Relaxed structures from a DFT study of interstitial F in ZrO2 (Pca21)

They can include metastable forms and reference structures, such as a clean host or a free molecule. Learned potentials proposed many of the starting structures, and made any amorphous part.

A periodic cell (FO64Zr32, charge +1), relaxed in r2SCAN:
97
Lattice="10.5722 0 0 5.2861 -10.1442 0 5.2861 0 -10.1948" pbc="T T T"
Zr 13.36 -6.256 -10.177
Zr 16.08 -4.053 -10.169
Zr 10.677 -3.887 -10.185
O 14.612 -9.943 -8.968
O 6.676 -0.171 -8.968
O 11.968 -0.17 -8.953
O 19.894 -9.958 -8.95
O 11.967 -5.259 -8.916
O 17.274 -5.274 -8.92
O 9.316 -4.886 -8.911
O 14.633 -4.888 -8.895
O 5.963 -2.864 -8.474
O 11.248 -7.927 -8.396
O 16.537 -7.945 -8.391
O 8.627 -7.259 -8.385
O 13.911 -7.24 -8.376
O 8.604 -2.165 -8.411
O 11.218 -2.886 -8.349
O 13.867 -2.149 -8.341
Zr 13.013 -8.926 -7.719
Zr 18.319 -8.939 -7.67
Zr 7.737 -3.851 -7.661
Zr 13.014 -3.866 -7.658
Zr 5.089 -1.192 -7.686
Zr 10.398 -1.158 -7.691
Zr 15.678 -6.26 -7.62
Zr 10.391 -6.228 -7.647
O 9.129 -9.926 -6.397
O 14.422 -9.873 -6.44
O 6.472 -5.211 -6.372
O 11.742 -5.221 -6.362
O 14.394 -4.86 -6.362
O 9.102 -4.842 -6.364
O 11.766 -0.156 -6.397
O 6.469 -0.131 -6.439
O 7.11 -2.791 -5.964
O 7.187 -7.907 -5.855
O 12.484 -7.923 -5.862
O 9.813 -2.145 -5.912
O 9.836 -7.229 -5.825
O 15.131 -7.222 -5.808
O 12.466 -2.851 -5.838
O 4.557 -2.165 -5.835
Zr 8.022 -1.083 -5.3
Zr 13.372 -1.167 -5.152
Zr 10.713 -8.923 -5.131
Zr 16.014 -8.921 -5.132
Zr 8.068 -6.21 -5.11
Zr 13.334 -6.228 -5.11
Zr 5.426 -3.864 -5.096
Zr 10.679 -3.828 -5.116
O 14.63 -10.063 -3.876
O 6.727 -0.195 -3.877
O 12.044 -0.11 -3.873
O 9.364 -9.932 -3.849
O 6.69 -5.249 -3.823
O 11.976 -5.21 -3.824
O 9.345 -4.872 -3.797
O 14.619 -4.871 -3.827
F 8.46 -2.461 -3.807
O 5.973 -7.963 -3.27
O 11.285 -7.949 -3.296
O 13.918 -7.278 -3.299
O 8.633 -7.232 -3.297
O 11.255 -2.794 -3.323
O 3.341 -2.171 -3.308
O 5.997 -2.884 -3.221
Zr 13.056 -8.975 -2.579
Zr 7.811 -8.909 -2.569
Zr 10.408 -6.251 -2.584
Zr 5.103 -6.246 -2.583
Zr 13.043 -3.862 -2.573
Zr 5.1 -1.169 -2.588
Zr 10.576 -1.025 -2.604
Zr 7.714 -3.929 -2.44
O 9.101 -2.278 -1.769
O 9.158 -9.947 -1.305
O 14.494 -9.907 -1.295
O 6.501 -5.263 -1.286
O 11.823 -5.317 -1.289
O 3.845 -4.871 -1.288
O 1.266 -0.151 -1.302
O 6.518 -0.202 -1.319
O 9.164 -4.898 -1.235
O 9.851 -7.26 -0.751
O 12.446 -2.875 -0.775
O 4.544 -2.183 -0.752
O 12.516 -7.987 -0.738
O 7.222 -7.945 -0.726
O 4.583 -7.224 -0.736
O 7.154 -2.941 -0.572
O 9.874 -2.172 -0.537
Zr 5.429 -8.936 -0.015
Zr 10.717 -8.947 -0.037
Zr 13.393 -6.281 -0.026
Zr 2.804 -1.182 -0.029
Zr 8.024 -1.138 -0.014

A periodic cell (FO64Zr32, charge +1), relaxed in r2SCAN:
97
Lattice="10.5722 0 0 5.2861 -10.1442 0 5.2861 0 -10.1948" pbc="T T T"
Zr 10.724 -8.909 -10.167
Zr 16.029 -8.927 -10.188
Zr 13.493 -6.232 -10.166
Zr 18.676 -6.218 -10.174
Zr 16.043 -3.849 -10.172
Zr 8.071 -1.137 -10.183
O 12.315 -4.635 -9.109
O 11.774 -5.978 -8.984
O 14.598 -9.867 -8.903
O 19.887 -9.92 -8.907
O 17.368 -5.201 -8.89
O 9.428 -4.795 -8.851
O 6.704 -0.17 -8.899
O 11.951 -0.192 -8.893
O 14.799 -4.898 -8.846
O 16.591 -7.947 -8.369
O 6.032 -2.815 -8.366
O 8.694 -2.136 -8.372
O 13.921 -2.147 -8.422
O 8.611 -7.227 -8.34
O 13.97 -7.24 -8.328
O 11.175 -8.06 -8.226
F 11.291 -2.73 -8.242
Zr 5.137 -1.118 -7.659
Zr 18.335 -8.957 -7.637
Zr 13.017 -8.9 -7.64
Zr 15.772 -6.26 -7.604
Zr 7.793 -3.824 -7.625
Zr 10.326 -0.996 -7.589
Zr 10.306 -6.292 -7.515
Zr 13.286 -3.72 -7.382
O 11.803 -5.13 -6.457
O 9.163 -9.926 -6.339
O 14.421 -9.897 -6.341
O 6.516 -5.208 -6.338
O 9.117 -4.869 -6.315
O 14.49 -4.903 -6.29
O 6.502 -0.182 -6.33
O 11.79 -0.133 -6.328
O 4.466 -2.266 -5.951
O 7.222 -7.904 -5.821
O 12.492 -7.905 -5.807
O 15.159 -7.237 -5.777
O 7.204 -2.827 -5.804
O 9.84 -2.157 -5.838
O 9.851 -7.221 -5.695
O 12.477 -2.794 -5.737
Zr 10.754 -8.941 -5.065
Zr 13.38 -6.25 -5.064
Zr 10.708 -3.851 -5.096
Zr 5.471 -3.849 -5.07
Zr 8.089 -1.151 -5.059
Zr 16.035 -8.904 -5.04
Zr 8.057 -6.223 -5.035
Zr 13.388 -1.092 -5.038
O 9.376 -9.919 -3.789
O 14.655 -9.919 -3.795
O 6.709 -5.198 -3.797
O 11.987 -5.215 -3.845
O 9.354 -4.831 -3.789
O 14.637 -4.834 -3.784
O 6.726 -0.131 -3.791
O 12.018 -0.126 -3.772
O 6.015 -7.893 -3.252
O 11.295 -7.904 -3.252
O 13.928 -7.218 -3.263
O 6.003 -2.813 -3.294
O 11.283 -2.839 -3.264
O 3.379 -2.147 -3.27
O 8.644 -2.142 -3.253
O 8.625 -7.198 -3.202
Zr 10.425 -6.2 -2.551
Zr 13.041 -3.839 -2.563
Zr 7.776 -8.9 -2.482
Zr 13.066 -8.907 -2.526
Zr 5.132 -6.207 -2.536
Zr 7.773 -3.839 -2.514
Zr 5.147 -1.138 -2.52
Zr 10.42 -1.145 -2.522
O 14.442 -9.908 -1.256
O 6.487 -5.19 -1.296
O 11.807 -5.223 -1.263
O 6.51 -0.115 -1.256
O 9.152 -9.928 -1.245
O 3.858 -4.836 -1.249
O 9.169 -4.811 -1.236
O 1.21 -0.138 -1.238
O 7.147 -2.772 -0.766
O 7.231 -7.927 -0.664
O 12.514 -7.907 -0.694
O 4.572 -7.229 -0.725
O 9.885 -7.235 -0.732
O 1.942 -2.833 -0.735
O 9.856 -2.152 -0.711
O 4.573 -2.137 -0.713
Zr 5.377 -3.862 -0.09
Zr 8.09 -1.136 -0.024

A periodic cell (FO128Zr64, charge +2, atomic moments summing to 0.9 μB), relaxed in r2SCAN:
193
Lattice="0 10.1442 10.1948 0 10.1442 -10.1948 -10.5722 10.1442 0" pbc="T T T"
O -1.212 10.328 -8.918
O -3.853 15.025 -8.91
O -6.496 15.394 -8.899
O -9.145 20.094 -8.917
O -1.927 13.035 -8.364
O -7.22 18.085 -8.384
Zr -0.156 8.96 -7.653
Zr -2.786 11.351 -7.649
Zr -5.437 14.022 -7.647
Zr -8.082 16.393 -7.639
O -1.429 10.326 -6.372
O -4.064 15.011 -6.366
O -6.707 15.378 -6.357
O -9.354 20.097 -6.371
O -0.72 7.945 -5.817
O -3.359 12.303 -5.815
O -6.009 12.965 -5.842
O -0.709 13.02 -5.826
O -8.644 17.394 -5.825
O -3.342 17.389 -5.823
O -5.999 18.082 -5.836
O -8.644 22.476 -5.83
Zr -2.466 8.954 -5.108
Zr -5.133 11.294 -5.105
Zr -7.767 14.017 -5.1
Zr -2.484 14.025 -5.118
Zr -10.406 16.384 -5.1
Zr -5.127 16.39 -5.102
Zr -7.765 19.096 -5.109
Zr -10.415 21.458 -5.107
O -1.221 5.249 -3.816
O -3.869 9.926 -3.828
O -6.549 10.272 -3.827
O -1.228 10.319 -3.828
O -9.144 15.017 -3.82
O -3.861 15.002 -3.822
O -6.498 15.381 -3.82
O -1.215 15.395 -3.831
O -9.154 20.084 -3.827
O -3.859 20.084 -3.836
O -6.507 20.461 -3.84
O -9.174 25.134 -3.809
O -1.95 7.953 -3.263
O -4.595 12.291 -3.278
O -7.213 13.014 -3.27
O -1.948 13.018 -3.282
O -9.87 17.391 -3.271
O -4.574 17.39 -3.284
O -7.217 18.085 -3.281
O -1.91 18.075 -3.288
O -9.879 22.456 -3.276
O -7.23 23.161 -3.26
Zr -0.161 8.947 -2.558
Zr -2.799 11.324 -2.559
Zr -5.438 14.021 -2.553
Zr -0.194 13.999 -2.56
Zr -8.086 16.39 -2.56
Zr -2.805 16.382 -2.568
Zr -5.445 19.096 -2.571
Zr -8.099 21.454 -2.566
Zr -0.16 3.89 -2.543
Zr -2.786 6.26 -2.513
Zr -5.377 8.992 -2.507
Zr -8.088 11.351 -2.519
O -1.421 5.255 -1.259
O -4.057 9.955 -1.274
O -6.692 10.32 -1.277
O -1.424 10.325 -1.275
O -9.349 15.024 -1.263
O -4.066 15.021 -1.272
O -6.705 15.403 -1.27
O -1.429 15.393 -1.273
O -9.357 20.095 -1.277
O -4.057 20.095 -1.297
O -6.707 20.475 -1.308
O -9.369 25.158 -1.271
O -6.737 25.526 -1.23
O -3.344 17.404 -0.77
O -3.35 22.5 -0.76
O -0.709 2.876 -0.723
O -3.339 7.259 -0.702
O -5.992 7.95 -0.735
O -0.699 7.949 -0.719
O -8.628 12.332 -0.714
O -3.354 12.33 -0.736
O -5.994 13.025 -0.719
O -0.717 13.022 -0.724
O -8.631 17.404 -0.733
O -5.986 18.123 -0.718
O -0.709 18.093 -0.727
O -8.638 22.47 -0.725
O -6.007 23.178 -0.704
O -8.652 27.533 -0.726
Zr -5.095 21.496 -0.07
Zr -2.475 3.892 0.003
Zr -5.127 6.252 0.01
Zr -7.767 8.95 -0.002
Zr -2.465 8.957 0.005
Zr -10.413 11.323 0
Zr -5.125 11.337 0.008
Zr -7.759 14.04 0
Zr -2.493 14.03 -0.002
Zr -10.394 16.397 0.003
Zr -5.113 16.41 -0.021
Zr -7.782 19.111 -0.038
Zr -2.473 19.084 -0.021
Zr -10.411 21.468 -0.011
Zr -7.784 24.154 0.037
Zr -10.427 26.548 0.015
O -3.836 20.157 1.217
O -6.53 20.56 1.203
O -1.2 5.258 1.283
O -3.856 9.957 1.269
O -6.506 10.326 1.271
O -1.215 10.333 1.276
O -9.126 15.033 1.288
O -3.87 15.048 1.283
O -6.493 15.423 1.294
O -1.236 15.412 1.278
O -9.146 20.097 1.282
O -9.158 25.18 1.276
O -4.51 17.484 1.724
O -4.569 7.257 1.825
O -1.919 7.949 1.827
O -9.86 12.335 1.822
O -4.574 12.334 1.827
O -7.212 13.027 1.828
O -1.935 13.028 1.828
O -9.828 17.409 1.831
O -7.19 18.122 1.799
O -1.926 18.098 1.824
O -9.853 22.486 1.815
O -4.575 22.474 1.806
O -9.865 27.544 1.828
O -7.235 23.185 1.85
Zr -5.393 19.237 2.318
Zr -2.801 6.247 2.546
Zr -5.447 8.954 2.539
Zr -0.175 8.951 2.525
Zr -8.091 11.319 2.536
Zr -2.804 11.321 2.546
Zr -5.454 14.024 2.543
Zr -0.162 14.049 2.524
Zr -8.06 16.407 2.535
Zr -2.807 16.405 2.543
Zr -8.105 21.489 2.531
Zr -0.142 3.894 2.553
O -1.418 5.255 3.826
O -4.071 9.943 3.816
O -6.712 10.326 3.816
O -1.433 10.325 3.827
O -4.024 14.965 3.824
O -9.341 15.064 3.834
O -1.408 15.41 3.818
O -9.401 20.133 3.826
O -4.097 20.058 3.788
O -6.717 20.331 3.774
O -9.346 25.148 3.827
O -6.702 15.376 3.865
O -5.672 17.743 3.851
O -0.697 13.036 4.348
O -0.678 7.951 4.368
O -3.336 12.305 4.392
O -5.985 13.028 4.395
O -3.347 17.355 4.438
O -8.565 17.453 4.382
O -8.621 22.428 4.4
Zr -2.482 8.947 5.085
Zr -5.123 11.309 5.088
Zr -7.775 14.002 5.099
Zr -2.443 14.004 5.076
Zr -10.41 16.397 5.098
O -6.129 18.047 5.095
Zr -7.959 19.253 5.067
Zr -10.46 21.508 5.114
Zr -5.045 16.175 5.216
O -1.223 10.314 6.377
O -3.848 14.966 6.404
O -6.536 15.397 6.442
O -9.191 20.121 6.402
O -4.593 12.304 6.947
O -1.909 12.997 6.889
O -9.807 17.416 6.902
O -9.861 22.484 6.93
O -4.609 17.352 7.016
F -7.327 18.152 7.114
Zr -2.798 11.312 7.622
Zr -0.177 8.946 7.655
Zr -5.458 13.983 7.698
Zr -8.167 16.268 7.713
O -1.426 10.319 8.92
O -4.076 15.03 8.939
O -9.351 20.094 8.929

A periodic cell (FO64Zr32, charge -1), relaxed in r2SCAN:
97
Lattice="10.5722 0 0 5.2861 -10.1442 0 5.2861 0 -10.1948" pbc="T T T"
Zr 10.69 -8.864 -10.184
Zr 15.987 -8.949 -10.182
Zr 8.077 -1.18 -10.181
Zr 13.33 -1.218 -10.179
Zr 18.702 -6.254 -10.144
F 10.36 -6.601 -9.802
O 14.627 -9.941 -8.905
O 19.904 -9.909 -8.926
O 17.302 -5.262 -8.936
O 12.067 -5.165 -8.904
O 14.665 -4.871 -8.929
O 9.294 -4.72 -8.851
O 6.696 -0.184 -8.922
O 11.979 -0.181 -8.899
O 16.536 -7.966 -8.352
O 13.896 -7.243 -8.39
O 5.999 -2.868 -8.369
O 11.3 -2.828 -8.395
O 13.942 -2.152 -8.353
O 8.569 -7.217 -8.288
O 8.613 -2.125 -8.338
O 11.255 -8.061 -8.202
Zr 15.705 -6.25 -7.668
Zr 10.406 -6.242 -7.657
Zr 5.14 -1.136 -7.659
Zr 13.052 -8.956 -7.634
Zr 18.329 -8.969 -7.639
Zr 7.765 -3.856 -7.632
Zr 13.072 -3.836 -7.638
Zr 10.402 -1.173 -7.639
O 9.159 -9.943 -6.361
O 6.505 -5.239 -6.39
O 11.778 -5.225 -6.392
O 9.146 -4.895 -6.351
O 14.451 -4.85 -6.394
O 11.796 -0.182 -6.353
O 14.435 -9.944 -6.336
O 6.518 -0.197 -6.338
O 15.165 -7.249 -5.886
O 7.233 -7.954 -5.839
O 12.518 -7.94 -5.829
O 9.892 -7.248 -5.789
O 7.241 -2.862 -5.793
O 12.517 -2.865 -5.806
O 4.589 -2.173 -5.834
O 9.877 -2.188 -5.825
Zr 13.371 -6.223 -5.176
Zr 10.787 -8.941 -5.066
Zr 16.023 -8.942 -5.108
Zr 8.101 -6.273 -5.105
Zr 5.468 -3.86 -5.119
Zr 10.729 -3.877 -5.092
Zr 8.101 -1.154 -5.052
Zr 13.402 -1.17 -5.085
O 6.725 -5.236 -3.856
O 9.392 -9.947 -3.801
O 14.709 -9.944 -3.777
O 12.015 -5.244 -3.84
O 9.367 -4.889 -3.816
O 14.649 -4.853 -3.839
O 12.034 -0.181 -3.799
O 6.776 -0.147 -3.776
O 13.926 -7.249 -3.502
O 6.076 -7.893 -3.389
O 8.664 -7.267 -3.271
O 6.011 -2.853 -3.288
O 11.3 -2.888 -3.26
O 3.371 -2.186 -3.27
O 8.67 -2.214 -3.284
O 11.33 -7.934 -3.226
Zr 5.095 -6.278 -2.639
Zr 10.427 -6.253 -2.555
Zr 7.767 -3.897 -2.571
Zr 13.067 -3.886 -2.561
Zr 7.758 -8.948 -2.545
Zr 5.159 -1.162 -2.532
Zr 10.412 -1.192 -2.511
Zr 13.188 -8.834 -2.433
O 14.35 -10.14 -1.261
O 9.107 -9.962 -1.256
O 14.846 -7.741 -1.345
O 6.499 -5.267 -1.319
O 11.81 -5.263 -1.278
O 3.877 -4.971 -1.273
O 9.15 -4.876 -1.278
O 6.462 -0.151 -1.234
O 1.164 -0.123 -1.248
O 7.202 -2.892 -0.751
O 7.158 -7.905 -0.726
O 9.829 -7.258 -0.733
O 1.946 -2.87 -0.741
O 4.575 -2.215 -0.721
O 9.866 -2.236 -0.7
O 12.455 -7.915 -0.629
Zr 8.088 -6.216 -0.011
Zr 5.447 -3.92 -0.002
Zr 10.749 -3.899 -0.009

A periodic cell (FO64Zr32, charge +2, net moment 1 μB), relaxed in HSE06:
97
Lattice="10.5722 0 0 5.2861 -10.1442 0 5.2861 0 -10.1948" pbc="T T T"
Zr 10.76 -3.905 -10.172
Zr 16.061 -3.837 -10.152
Zr 10.622 -9.016 -10.086
Zr 16.03 -8.953 -10.133
Zr 18.7 -6.263 -10.143
Zr 13.476 -6.139 -10.101
Zr 8.115 -1.209 -10.097
Zr 13.336 -1.225 -10.135
O 14.662 -9.958 -8.857
O 19.913 -9.986 -8.855
O 12.037 -5.228 -8.873
O 17.312 -5.232 -8.896
O 9.392 -4.903 -8.906
O 14.661 -4.882 -8.889
O 6.714 -0.168 -8.88
O 12.013 -0.158 -8.868
O 11.287 -7.95 -8.365
O 16.586 -7.933 -8.363
O 8.659 -7.277 -8.368
O 6.015 -2.841 -8.364
O 11.303 -2.845 -8.381
O 13.928 -7.257 -8.342
O 8.669 -2.18 -8.335
O 13.93 -2.203 -8.326
Zr 7.763 -3.846 -7.657
Zr 13.047 -8.954 -7.598
Zr 18.322 -8.936 -7.584
Zr 10.445 -6.259 -7.629
Zr 15.694 -6.278 -7.618
Zr 13.04 -3.867 -7.577
Zr 5.125 -1.188 -7.59
Zr 10.431 -1.179 -7.583
O 6.488 -5.208 -6.388
O 9.162 -4.821 -6.397
O 9.135 -9.96 -6.315
O 14.415 -9.963 -6.314
O 11.77 -5.246 -6.312
O 14.425 -4.902 -6.339
O 6.489 -0.171 -6.33
O 11.78 -0.146 -6.318
O 7.145 -7.876 -5.862
O 9.819 -7.273 -5.875
O 12.468 -7.938 -5.797
O 15.134 -7.28 -5.797
O 7.208 -2.871 -5.814
O 12.476 -2.874 -5.789
O 4.561 -2.215 -5.808
O 9.868 -2.195 -5.778
Zr 8.055 -6.132 -5.29
Zr 10.721 -8.948 -5.077
Zr 13.384 -6.26 -5.068
Zr 5.441 -3.887 -5.064
Zr 8.085 -1.191 -5.066
Zr 13.393 -1.207 -5.088
Zr 15.991 -8.962 -5.044
Zr 10.732 -3.885 -5.034
O 9.34 -10.021 -3.762
O 14.626 -9.996 -3.766
O 8.449 -7.641 -3.768
O 6.75 -5.309 -3.831
O 12.059 -5.244 -3.76
O 9.374 -5.081 -3.815
O 14.676 -4.921 -3.792
O 11.946 -0.305 -3.804
O 6.703 -0.176 -3.779
O 11.192 -7.92 -3.251
O 13.936 -7.306 -3.262
O 6.011 -2.912 -3.252
O 8.653 -2.278 -3.283
O 3.365 -2.213 -3.264
O 6.024 -8.032 -3.167
O 11.26 -2.943 -3.192
Zr 7.678 -9.261 -2.498
Zr 13.031 -8.973 -2.504
O 8.545 -7.244 -2.535
Zr 5.124 -6.3 -2.524
Zr 7.769 -3.948 -2.537
Zr 13.111 -3.877 -2.504
Zr 10.345 -1.25 -2.509
Zr 5.143 -1.224 -2.501
Zr 10.582 -6.176 -2.429
O 3.907 -4.928 -1.251
O 9.106 -9.99 -1.201
O 14.361 -9.995 -1.216
O 6.576 -5.337 -1.242
O 11.86 -5.216 -1.208
O 9.225 -4.836 -1.24
O 1.159 -0.167 -1.223
O 6.463 -0.18 -1.222
O 12.491 -7.916 -0.737
O 4.619 -7.311 -0.703
O 1.95 -2.856 -0.693
O 7.222 -2.908 -0.741
O 4.576 -2.231 -0.709
O 9.851 -2.176 -0.671
O 9.902 -7.21 -0.596
F 7.246 -8.011 -0.538

A periodic cell (FO64Zr32, charge +1), relaxed in HSE06:
97
Lattice="10.5722 0 0 5.2861 -10.1442 0 5.2861 0 -10.1948" pbc="T T T"
Zr 16 -8.937 -10.156
Zr 16.007 -3.861 -10.158
Zr 8.093 -1.211 -10.186
Zr 18.652 -6.271 -10.126
Zr 13.362 -6.237 -10.145
Zr 10.745 -3.872 -10.14
O 14.64 -9.967 -8.899
O 19.922 -9.899 -8.949
O 12.042 -5.21 -8.862
O 17.293 -5.22 -8.888
O 9.382 -4.895 -8.873
O 14.668 -4.876 -8.861
O 12.001 -0.158 -8.903
O 6.727 -0.137 -8.934
O 6.062 -2.798 -8.469
O 13.943 -2.179 -8.498
O 11.29 -7.917 -8.387
O 16.575 -7.927 -8.365
O 13.935 -7.284 -8.371
O 8.647 -2.209 -8.364
O 8.634 -7.254 -8.339
O 11.312 -2.853 -8.341
Zr 5.157 -1.094 -7.8
Zr 13.046 -8.944 -7.627
Zr 18.318 -8.934 -7.639
Zr 15.676 -6.252 -7.609
Zr 10.425 -6.243 -7.608
Zr 7.754 -3.883 -7.607
Zr 13.111 -3.82 -7.582
Zr 10.382 -1.19 -7.641
O 9.104 -10.068 -6.394
O 14.383 -9.98 -6.355
O 15.151 -2.605 -6.408
O 6.44 -0.208 -6.373
O 11.732 -0.156 -6.353
O 6.499 -5.288 -6.345
O 11.756 -5.221 -6.32
O 14.372 -5.002 -6.32
O 9.125 -4.906 -6.335
O 7.209 -7.98 -5.791
O 12.463 -7.965 -5.82
O 9.835 -7.315 -5.825
O 15.115 -7.299 -5.811
O 7.189 -2.901 -5.768
O 12.519 -2.829 -5.793
O 9.842 -2.207 -5.822
Zr 10.702 -8.998 -5.074
Zr 15.966 -8.935 -5.059
Zr 8.093 -6.281 -5.087
Zr 13.331 -6.285 -5.069
Zr 10.709 -3.885 -5.063
O 4.465 -2.158 -5.059
Zr 8.079 -1.203 -5.083
Zr 13.21 -1.06 -5.106
Zr 5.485 -3.979 -4.982
O 9.304 -10.001 -3.792
O 14.621 -9.977 -3.812
O 6.697 -5.273 -3.786
O 11.949 -5.3 -3.78
O 9.344 -4.905 -3.791
O 14.587 -4.873 -3.75
O 6.699 -0.198 -3.8
O 11.964 -0.165 -3.791
O 11.257 -7.974 -3.273
O 8.629 -7.282 -3.272
O 13.915 -7.276 -3.264
O 11.319 -2.866 -3.286
O 8.634 -2.216 -3.273
O 5.969 -7.943 -3.24
O 5.961 -2.919 -3.137
F 3.234 -2.13 -3.012
Zr 7.752 -8.947 -2.508
Zr 13.039 -8.945 -2.533
Zr 5.097 -6.257 -2.491
Zr 10.364 -6.29 -2.527
Zr 12.961 -4.019 -2.467
Zr 7.753 -3.884 -2.496
Zr 10.379 -1.194 -2.529
Zr 5.181 -1.15 -2.486
O 14.413 -9.96 -1.284
O 11.753 -5.252 -1.25
O 1.202 -0.174 -1.264
O 6.476 -0.154 -1.258
O 9.132 -9.973 -1.25
O 6.471 -5.247 -1.22
O 3.814 -4.909 -1.212
O 9.112 -4.899 -1.229
O 9.852 -2.192 -0.754
O 7.208 -7.921 -0.729
O 12.488 -7.935 -0.717
O 4.551 -7.262 -0.713
O 9.838 -7.272 -0.717
O 1.915 -2.886 -0.744
O 7.205 -2.855 -0.718
O 4.581 -2.181 -0.691
Zr 5.458 -8.925 -0.019
Zr 8.076 -1.171 -0.008

A periodic cell (FO64Zr32, net moment 1 μB), relaxed in HSE06:
97
Lattice="10.5722 0 0 5.2861 -10.1442 0 5.2861 0 -10.1948" pbc="T T T"
Zr 13.294 -6.308 -10.174
Zr 18.671 -6.264 -10.188
Zr 10.74 -3.89 -10.161
Zr 16.007 -3.9 -10.187
Zr 8.103 -1.191 -10.193
F 11.199 -7.279 -9.228
O 19.977 -9.922 -8.965
O 6.717 -0.004 -8.952
O 14.681 -9.995 -8.923
O 17.312 -5.246 -8.915
O 12.09 -5.102 -8.905
O 9.373 -4.907 -8.914
O 14.684 -4.923 -8.905
O 12.03 -0.172 -8.932
O 16.568 -7.946 -8.383
O 13.837 -7.301 -8.353
O 6.026 -2.829 -8.4
O 11.297 -2.836 -8.373
O 8.636 -2.186 -8.374
O 13.956 -2.171 -8.402
O 8.692 -7.289 -8.336
Zr 18.335 -8.968 -7.658
Zr 7.77 -3.887 -7.65
Zr 5.153 -1.143 -7.664
Zr 13.151 -9.04 -7.573
Zr 15.699 -6.263 -7.645
Zr 13.094 -3.843 -7.643
Zr 10.438 -1.196 -7.64
Zr 10.384 -6.26 -7.515
O 11.27 -8.191 -7.161
O 9.163 -9.964 -6.398
O 14.476 -9.998 -6.356
O 6.495 -5.26 -6.378
O 9.155 -4.896 -6.377
O 14.455 -4.869 -6.37
O 11.809 -0.181 -6.388
O 11.822 -5.277 -6.344
O 6.592 -0.34 -6.347
O 15.142 -7.275 -5.865
O 4.577 -2.203 -5.866
O 7.232 -7.954 -5.837
O 7.25 -2.941 -5.802
O 12.504 -2.88 -5.822
O 9.871 -2.216 -5.815
O 12.636 -8.051 -5.645
O 9.845 -7.143 -5.58
Zr 10.757 -8.959 -5.135
Zr 16.037 -8.958 -5.103
Zr 8.065 -6.256 -5.056
Zr 13.42 -6.175 -5.08
Zr 5.47 -3.867 -5.105
Zr 10.742 -3.901 -5.075
Zr 8.098 -1.221 -5.075
Zr 13.399 -1.193 -5.109
O 9.371 -9.976 -3.854
O 12.005 -0.194 -3.854
O 14.656 -9.984 -3.835
O 6.7 -5.24 -3.799
O 12.011 -5.244 -3.803
O 9.346 -4.871 -3.795
O 14.645 -4.889 -3.826
O 6.725 -0.153 -3.82
O 13.918 -7.271 -3.363
O 5.994 -7.952 -3.333
O 5.998 -2.856 -3.298
O 11.286 -2.891 -3.28
O 3.356 -2.205 -3.293
O 8.63 -2.218 -3.267
O 11.259 -7.96 -3.234
O 8.6 -7.249 -3.229
Zr 7.778 -8.974 -2.593
Zr 13.042 -8.92 -2.557
Zr 5.097 -6.278 -2.565
Zr 5.126 -1.18 -2.55
Zr 10.391 -1.22 -2.587
Zr 10.369 -6.275 -2.533
Zr 7.753 -3.903 -2.525
Zr 13.044 -3.877 -2.523
O 9.128 -9.984 -1.286
O 14.412 -10.015 -1.312
O 11.753 -5.253 -1.26
O 3.831 -4.924 -1.266
O 1.199 -0.23 -1.316
O 6.489 -0.177 -1.278
O 6.442 -5.276 -1.243
O 9.083 -4.922 -1.244
O 7.209 -7.992 -0.865
O 4.419 -7.397 -0.95
O 12.471 -7.942 -0.716
O 9.822 -7.278 -0.694
O 1.93 -2.877 -0.724
O 7.195 -2.864 -0.746
O 4.555 -2.209 -0.735
O 9.851 -2.224 -0.749
Zr 5.41 -9.007 -0.181
Zr 10.734 -8.958 -0.017
Zr 8.089 -1.2 -0.019
